Relaxed structures: Ge2SiN4

One point defect at a time was put into Ge2SiN4: N vacancy (site 3 of 4); Ge-on-Si antisite; Ge vacancy (site 1 of 2). The perfect cell has 28 atoms. Its lattice was held, and the atoms relaxed.

Ge2SiN4 (Cc), relaxed in PBEsol (VASP):
{"group": "Cc", "cell": {"a": 6.728, "b": 9.448, "c": 5.787, "beta": 125.44}, "sites": [["Ge", "4a", 0.2469, 0.1248, 0.2449], ["Ge", "4a", 0.4424, 0.1883, 0.883], ["N", "4a", 0.0092, 0.4975, 0.9476], ["N", "4a", 0.2253, 0.2202, 0.5038], ["N", "4a", 0.3074, 0.2591, 0.0605], ["N", "4a", 0.4584, 0.4745, 0.4879], ["Si", "4a", 0.3104, 0.4402, 0.1223]]}

A neutral N vacancy (site 3 of 4) in Ge2SiN4 (Cc), 28-atom cell, spin-polarized, relaxed in PBEsol (VASP):
27
Lattice="0.0044 -4.7241 4.7151 0.0044 4.7241 4.7151 -6.728 0 -0.0063" pbc="T T T"
Ge -2.503 -1.105 1.189
Si -6.714 0.571 1.8
N -3.194 2.028 2.257
N -1.363 -0.281 2.482
N -5.211 0.039 2.527
Ge -5.033 -1.773 2.899
Ge -4.167 1.206 3.55
Ge -0.858 -3.52 3.56
Si -1.684 -0.593 4.178
N -5.186 2.519 4.432
N -1.897 -2.309 4.46
N -4.857 -2.037 4.686
N -1.502 2.634 4.675
N -6.523 -4.469 4.78
N -3.12 0.258 4.78
N -0.24 -0.021 5.002
Ge -3.454 -3.16 5.169
Ge 0.004 1.798 5.261
Ge -5.865 -1.184 5.916
Si -3.353 0.59 6.494
N -0.156 -2.446 6.808
N -3.515 2.293 6.796
N -6.523 2.062 7.045
N -4.787 -0.231 7.128
N -1.978 0.009 7.4
Ge -1.704 -1.815 7.589
Si -5.083 -0.485 8.826

A neutral Ge-on-Si antisite in Ge2SiN4 (Cc), 28-atom cell, relaxed in PBEsol (VASP):
28
Lattice="0.0044 -4.7241 4.7151 0.0044 4.7241 4.7151 -6.728 0 -0.0063" pbc="T T T"
N -3.605 -0.03 0.226
Ge -2.552 -1.194 1.204
Ge -6.722 0.559 1.772
N -3.179 2.096 2.346
N -1.526 -0.267 2.442
N -5.196 -0.008 2.621
Ge -5.038 -1.805 2.924
Ge -0.84 -3.528 3.531
Ge -4.167 1.177 3.573
Si -1.686 -0.579 4.159
N -5.205 2.442 4.429
N -1.853 -2.29 4.454
N -6.487 -4.508 4.673
N -4.872 -2.108 4.711
N -1.516 2.643 4.704
N -3.12 0.229 4.787
N -0.229 -0.009 4.935
Ge -3.364 -2.959 5.28
Ge 0 1.795 5.251
Ge -5.874 -1.153 5.899
Si -3.353 0.563 6.493
N -0.168 -2.366 6.824
N -3.544 2.26 6.795
N -6.549 2.111 7.033
N -4.796 -0.233 7.107
N -1.915 0.04 7.308
Ge -1.687 -1.749 7.636
Si -5.025 -0.576 8.817

A neutral Ge vacancy (site 1 of 2) in Ge2SiN4 (Cc), 28-atom cell, spin-polarized, relaxed in PBEsol (VASP):
27
Lattice="0.0044 -4.7241 4.7151 0.0044 4.7241 4.7151 -6.728 0 -0.0063" pbc="T T T"
N -3.595 -0.037 0.207
Ge -2.541 -1.136 1.181
Si -6.718 0.569 1.759
N -3.24 2.131 2.281
N -1.473 -0.179 2.417
N -5.246 -0.002 2.544
Ge -5.022 -1.811 2.962
Ge -4.188 1.2 3.518
Ge -0.868 -3.507 3.59
Si -1.676 -0.57 4.148
Si -5.021 4.151 4.139
N -5.277 2.429 4.377
N -1.79 -2.247 4.496
N -4.836 -2.17 4.731
N -1.47 2.683 4.712
N -6.46 -4.445 4.754
N -3.168 0.211 4.766
N -0.257 0.004 4.989
Ge -0.003 1.788 5.283
Ge -5.861 -1.198 5.869
Si -3.355 0.557 6.504
N -0.212 -2.438 6.74
N -3.487 2.279 6.831
N -4.78 -0.29 7.116
N -6.498 2.037 7.054
N -1.942 0.019 7.373
Ge -1.725 -1.806 7.617
